Relaxed structures: Sr6V4AsO15

A second As atom was put on O sites at different distances from the first, in As-doped Sr3V2O8. All runs used one cell of 26 atoms, in which the atoms and the lattice relaxed.

Sr6V4AsO15 (R3m), spin-polarized, relaxed in r2SCAN:
{"group": "R3m", "cell": {"a": 5.631, "c": 42.193}, "sites": [["As", "3a", 0, 0, 0.1599], ["O", "3a", 0, 0, 0.3391], ["O", "3a", 0, 0, 0.6613], ["O", "3a", 0, 0, 0.8346], ["O", "9b", 0.002, 0.501, 0.3813], ["O", "9b", 0.1674, 0.3348, 0.2248], ["O", "9b", 0.168, 0.3359, 0.9517], ["O", "9b", 0.1691, 0.3382, 0.4454], ["Sr", "3a", 0, 0, 0.0924], ["Sr", "3a", 0, 0, 0.3969], ["Sr", "3a", 0, 0, 0.4953], ["Sr", "3a", 0, 0, 0.6044], ["Sr", "3a", 0, 0, 0.9001], ["Sr", "3a", 0, 0, 0.9989], ["V", "3a", 0, 0, 0.2139], ["V", "3a", 0, 0, 0.2989], ["V", "3a", 0, 0, 0.7012], ["V", "3a", 0, 0, 0.7937]]}

Sr6V4AsO15 (R3m), spin-polarized, relaxed in PBEsol:
{"group": "R3m", "cell": {"a": 5.588, "c": 41.967}, "sites": [["As", "3a", 0, 0, 0.8404], ["O", "3a", 0, 0, 0.1651], ["O", "3a", 0, 0, 0.3389], ["O", "3a", 0, 0, 0.6607], ["O", "9b", 0.0001, 0.5001, 0.3818], ["O", "9b", 0.0004, 0.5002, 0.6186], ["O", "9b", 0.0026, 0.5013, 0.888], ["O", "9b", 0.0038, 0.5019, 0.1085], ["Sr", "3a", 0, 0, 0.0011], ["Sr", "3a", 0, 0, 0.0999], ["Sr", "3a", 0, 0, 0.3956], ["Sr", "3a", 0, 0, 0.5051], ["Sr", "3a", 0, 0, 0.6032], ["Sr", "3a", 0, 0, 0.9076], ["V", "3a", 0, 0, 0.2061], ["V", "3a", 0, 0, 0.2988], ["V", "3a", 0, 0, 0.7012], ["V", "3a", 0, 0, 0.786]]}

Sr6V4AsO15 (R3m), spin-polarized, relaxed in r2SCAN+D3(BJ)-ATM:
{"group": "R3m", "cell": {"a": 5.607, "c": 42.038}, "sites": [["As", "3a", 0, 0, 0.8403], ["O", "3a", 0, 0, 0.1649], ["O", "3a", 0, 0, 0.3389], ["O", "3a", 0, 0, 0.6609], ["O", "9b", 0.0018, 0.5009, 0.3819], ["O", "9b", 0.0032, 0.5016, 0.1089], ["O", "9b", 0.0042, 0.5021, 0.8877], ["O", "9b", 0.1673, 0.3345, 0.952], ["Sr", "3a", 0, 0, 0.0011], ["Sr", "3a", 0, 0, 0.1001], ["Sr", "3a", 0, 0, 0.3958], ["Sr", "3a", 0, 0, 0.5037], ["Sr", "3a", 0, 0, 0.6029], ["Sr", "3a", 0, 0, 0.9075], ["V", "3a", 0, 0, 0.2059], ["V", "3a", 0, 0, 0.2989], ["V", "3a", 0, 0, 0.7013], ["V", "3a", 0, 0, 0.7863]]}

Sr3V2AsO7 (Cm), close pair, relaxed in r2SCAN:
{"group": "Cm", "cell": {"a": 9.883, "b": 5.677, "c": 15.362, "beta": 102.77}, "sites": [["As", "2a", 0.1255, 0, 0.5018], ["As", "2a", 0.3611, 0, 0.6059], ["O", "2a", 0.1097, 0.5, 0.3046], ["O", "2a", 0.1397, 0, 0.8942], ["O", "2a", 0.2139, 0.5, 0.9951], ["O", "2a", 0.2962, 0.5, 0.4608], ["O", "2a", 0.3936, 0, 0.0209], ["O", "2a", 0.3943, 0.5, 0.1529], ["O", "4b", 0.1282, 0.2474, 0.7128], ["O", "4b", 0.1487, 0.2468, 0.138], ["O", "4b", 0.3589, 0.2462, 0.3196], ["O", "4b", 0.3766, 0.2426, 0.8636], ["Sr", "2a", 0.0094, 0.5, 0.4423], ["Sr", "2a", 0.0998, 0.5, 0.8407], ["Sr", "2a", 0.1087, 0, 0.2755], ["Sr", "2a", 0.3576, 0.5, 0.7238], ["Sr", "2a", 0.397, 0, 0.1802], ["Sr", "2a", 0.4888, 0.5, 0.0069], ["V", "2a", 0.1596, 0, 0.6576], ["V", "2a", 0.2193, 0.5, 0.1061], ["V", "2a", 0.2862, 0.5, 0.3522], ["V", "2a", 0.3146, 0, 0.9106]]}

Sr3V2AsO7 (Cm), close pair, relaxed in PBEsol:
{"group": "Cm", "cell": {"a": 9.804, "b": 5.645, "c": 15.21, "beta": 103.12}, "sites": [["As", "2a", 0.1254, 0, 0.4992], ["As", "2a", 0.3636, 0, 0.6062], ["O", "2a", 0.1099, 0.5, 0.3055], ["O", "2a", 0.137, 0, 0.8933], ["O", "2a", 0.2147, 0.5, 0.9942], ["O", "2a", 0.2988, 0.5, 0.4642], ["O", "2a", 0.3947, 0, 0.0215], ["O", "2a", 0.3961, 0.5, 0.1541], ["O", "4b", 0.1262, 0.2498, 0.7112], ["O", "4b", 0.1491, 0.2448, 0.1386], ["O", "4b", 0.36, 0.2444, 0.3207], ["O", "4b", 0.3757, 0.2438, 0.8624], ["Sr", "2a", 0.0114, 0.5, 0.4433], ["Sr", "2a", 0.0973, 0.5, 0.8397], ["Sr", "2a", 0.111, 0, 0.2769], ["Sr", "2a", 0.355, 0.5, 0.7223], ["Sr", "2a", 0.3966, 0, 0.1807], ["Sr", "2a", 0.4875, 0.5, 0.0067], ["V", "2a", 0.1583, 0, 0.6562], ["V", "2a", 0.2196, 0.5, 0.1064], ["V", "2a", 0.2878, 0.5, 0.354], ["V", "2a", 0.3135, 0, 0.91]]}

Sr3V2AsO7 (Cm), close pair, relaxed in r2SCAN+D3(BJ)-ATM:
{"group": "Cm", "cell": {"a": 9.83, "b": 5.658, "c": 15.291, "beta": 102.82}, "sites": [["As", "2a", 0.1282, 0, 0.5004], ["As", "2a", 0.3633, 0, 0.606], ["O", "2a", 0.1113, 0.5, 0.3055], ["O", "2a", 0.137, 0, 0.8926], ["O", "2a", 0.2122, 0.5, 0.9948], ["O", "2a", 0.2998, 0.5, 0.4625], ["O", "2a", 0.3917, 0, 0.021], ["O", "2a", 0.3934, 0.5, 0.1532], ["O", "4b", 0.1275, 0.2479, 0.7117], ["O", "4b", 0.1469, 0.2465, 0.1385], ["O", "4b", 0.3615, 0.2462, 0.32], ["O", "4b", 0.3753, 0.2431, 0.863], ["Sr", "2a", 0.0109, 0.5, 0.4434], ["Sr", "2a", 0.0991, 0.5, 0.8399], ["Sr", "2a", 0.1077, 0, 0.2767], ["Sr", "2a", 0.3592, 0.5, 0.7235], ["Sr", "2a", 0.397, 0, 0.181], ["Sr", "2a", 0.4879, 0.5, 0.007], ["V", "2a", 0.1597, 0, 0.6565], ["V", "2a", 0.2178, 0.5, 0.1063], ["V", "2a", 0.2884, 0.5, 0.3531], ["V", "2a", 0.3129, 0, 0.9101]]}

Sr3V2AsO7 (Cm), middle pair, spin-polarized, relaxed in r2SCAN:
{"group": "Cm", "cell": {"a": 11.3, "b": 5.773, "c": 14.575, "beta": 110.47}, "sites": [["As", "2a", 0.1877, 0.5, 0.5392], ["As", "2a", 0.1967, 0.5, 0.7983], ["O", "2a", 0.1755, 0.5, 0.0326], ["O", "2a", 0.1938, 0.5, 0.3148], ["O", "2a", 0.2702, 0, 0.4695], ["O", "2a", 0.2738, 0, 0.1749], ["O", "2a", 0.2748, 0, 0.9922], ["O", "2a", 0.3, 0, 0.6664], ["O", "4b", 0.4667, 0.2483, 0.133], ["O", "4b", 0.4722, 0.244, 0.607], ["O", "4b", 0.492, 0.2367, 0.8829], ["O", "4b", 0.4984, 0.2559, 0.344], ["Sr", "2a", 0.0594, 0, 0.0285], ["Sr", "2a", 0.0609, 0, 0.5103], ["Sr", "2a", 0.1648, 0, 0.2973], ["Sr", "2a", 0.2932, 0, 0.8328], ["Sr", "2a", 0.3315, 0.5, 0.2075], ["Sr", "2a", 0.4285, 0.5, 0.7273], ["V", "2a", 0.0812, 0.5, 0.3683], ["V", "2a", 0.0918, 0.5, 0.912], ["V", "2a", 0.3775, 0, 0.1087], ["V", "2a", 0.3801, 0, 0.5857]]}

Sr3V2AsO7 (Cm), middle pair, spin-polarized, relaxed in PBEsol:
{"group": "Cm", "cell": {"a": 11.206, "b": 5.714, "c": 14.444, "beta": 110.33}, "sites": [["As", "2a", 0.3066, 0, 0.2099], ["As", "2a", 0.3094, 0, 0.4553], ["O", "2a", 0.2082, 0.5, 0.3354], ["O", "2a", 0.221, 0.5, 0.0063], ["O", "2a", 0.2242, 0.5, 0.8233], ["O", "2a", 0.2392, 0.5, 0.533], ["O", "2a", 0.3054, 0, 0.6845], ["O", "2a", 0.3184, 0, 0.9687], ["O", "4b", 0.0018, 0.2433, 0.654], ["O", "4b", 0.0064, 0.2616, 0.1172], ["O", "4b", 0.0282, 0.2489, 0.8639], ["O", "4b", 0.0328, 0.2556, 0.3958], ["Sr", "2a", 0.0661, 0, 0.2699], ["Sr", "2a", 0.17, 0, 0.7931], ["Sr", "2a", 0.2039, 0.5, 0.1657], ["Sr", "2a", 0.3406, 0.5, 0.7059], ["Sr", "2a", 0.4371, 0.5, 0.9721], ["Sr", "2a", 0.4441, 0.5, 0.4907], ["V", "2a", 0.1183, 0.5, 0.8888], ["V", "2a", 0.1269, 0.5, 0.4164], ["V", "2a", 0.4047, 0, 0.0905], ["V", "2a", 0.4177, 0, 0.629]]}

Sr3V2AsO7 (Cm), middle pair, spin-polarized, relaxed in r2SCAN+D3(BJ)-ATM:
{"group": "Cm", "cell": {"a": 11.181, "b": 5.752, "c": 14.57, "beta": 110.68}, "sites": [["As", "2a", 0.1874, 0.5, 0.54], ["As", "2a", 0.1951, 0.5, 0.7966], ["O", "2a", 0.1771, 0.5, 0.0323], ["O", "2a", 0.1946, 0.5, 0.316], ["O", "2a", 0.2694, 0, 0.4688], ["O", "2a", 0.2749, 0, 0.1746], ["O", "2a", 0.2776, 0, 0.9925], ["O", "2a", 0.2979, 0, 0.6657], ["O", "4b", 0.4709, 0.2491, 0.135], ["O", "4b", 0.473, 0.2443, 0.6076], ["O", "4b", 0.4911, 0.2374, 0.8824], ["O", "4b", 0.4961, 0.2559, 0.344], ["Sr", "2a", 0.0579, 0, 0.5087], ["Sr", "2a", 0.0595, 0, 0.0281], ["Sr", "2a", 0.1642, 0, 0.2961], ["Sr", "2a", 0.2909, 0, 0.8317], ["Sr", "2a", 0.3298, 0.5, 0.2072], ["Sr", "2a", 0.4289, 0.5, 0.7278], ["V", "2a", 0.0804, 0.5, 0.369], ["V", "2a", 0.092, 0.5, 0.9113], ["V", "2a", 0.3796, 0, 0.5857], ["V", "2a", 0.3806, 0, 0.1097]]}

Sr3V2AsO7 (Cm), far pair, spin-polarized, relaxed in r2SCAN:
{"group": "Cm", "cell": {"a": 9.843, "b": 5.86, "c": 15.872, "beta": 105.18}, "sites": [["As", "2a", 0.1708, 0, 0.1684], ["As", "2a", 0.3026, 0.5, 0.5277], ["O", "2a", 0.0944, 0.5, 0.991], ["O", "2a", 0.2036, 0, 0.9594], ["O", "2a", 0.2066, 0.5, 0.8477], ["O", "2a", 0.2471, 0.5, 0.3119], ["O", "2a", 0.3234, 0, 0.68], ["O", "2a", 0.3859, 0, 0.5258], ["O", "4b", 0.0532, 0.2615, 0.3846], ["O", "4b", 0.0703, 0.2649, 0.6698], ["O", "4b", 0.4009, 0.2452, 0.0869], ["O", "4b", 0.4533, 0.2384, 0.8427], ["Sr", "2a", 0.1159, 0, 0.539], ["Sr", "2a", 0.1945, 0, 0.8035], ["Sr", "2a", 0.2435, 0.5, 0.1524], ["Sr", "2a", 0.3148, 0.5, 0.7211], ["Sr", "2a", 0.3211, 0, 0.3672], ["Sr", "2a", 0.4434, 0.5, 0.9694], ["V", "2a", 0.0546, 0.5, 0.8821], ["V", "2a", 0.1505, 0.5, 0.3861], ["V", "2a", 0.3077, 0, 0.063], ["V", "2a", 0.4643, 0, 0.6361]]}

Sr3V2AsO7 (Cm), far pair, spin-polarized, relaxed in PBEsol:
{"group": "Cm", "cell": {"a": 9.817, "b": 5.757, "c": 15.717, "beta": 105.09}, "sites": [["As", "2a", 0.1634, 0, 0.1664], ["As", "2a", 0.3119, 0.5, 0.5275], ["O", "2a", 0.0862, 0.5, 0.9916], ["O", "2a", 0.2071, 0, 0.9602], ["O", "2a", 0.2101, 0.5, 0.8498], ["O", "2a", 0.2467, 0.5, 0.3093], ["O", "2a", 0.3228, 0, 0.6814], ["O", "2a", 0.3763, 0, 0.5233], ["O", "4b", 0.0551, 0.2591, 0.3864], ["O", "4b", 0.0701, 0.2642, 0.6689], ["O", "4b", 0.4017, 0.2509, 0.0911], ["O", "4b", 0.4568, 0.244, 0.8406], ["Sr", "2a", 0.12, 0, 0.5365], ["Sr", "2a", 0.1886, 0, 0.8042], ["Sr", "2a", 0.2317, 0.5, 0.1505], ["Sr", "2a", 0.3116, 0.5, 0.7198], ["Sr", "2a", 0.3267, 0, 0.3649], ["Sr", "2a", 0.4488, 0.5, 0.9709], ["V", "2a", 0.0549, 0.5, 0.8816], ["V", "2a", 0.1541, 0.5, 0.3872], ["V", "2a", 0.3096, 0, 0.0658], ["V", "2a", 0.4619, 0, 0.6351]]}

Sr3V2AsO7 (Cm), far pair, spin-polarized, relaxed in r2SCAN+D3(BJ)-ATM:
{"group": "Cm", "cell": {"a": 9.753, "b": 5.827, "c": 15.886, "beta": 106.26}, "sites": [["As", "2a", 0.1834, 0, 0.1676], ["As", "2a", 0.2881, 0.5, 0.5259], ["O", "2a", 0.1065, 0.5, 0.9926], ["O", "2a", 0.2129, 0.5, 0.8477], ["O", "2a", 0.2153, 0, 0.9604], ["O", "2a", 0.2336, 0.5, 0.3104], ["O", "2a", 0.3187, 0, 0.6801], ["O", "2a", 0.3767, 0, 0.5253], ["O", "4b", 0.0369, 0.2588, 0.3799], ["O", "4b", 0.0658, 0.2627, 0.6699], ["O", "4b", 0.4164, 0.2463, 0.0899], ["O", "4b", 0.4589, 0.2394, 0.8433], ["Sr", "2a", 0.1049, 0, 0.539], ["Sr", "2a", 0.1969, 0, 0.8043], ["Sr", "2a", 0.2601, 0.5, 0.1567], ["Sr", "2a", 0.3016, 0, 0.3663], ["Sr", "2a", 0.3166, 0.5, 0.7207], ["Sr", "2a", 0.4519, 0.5, 0.9705], ["V", "2a", 0.0618, 0.5, 0.8832], ["V", "2a", 0.1344, 0.5, 0.3824], ["V", "2a", 0.3216, 0, 0.0649], ["V", "2a", 0.4591, 0, 0.6359]]}
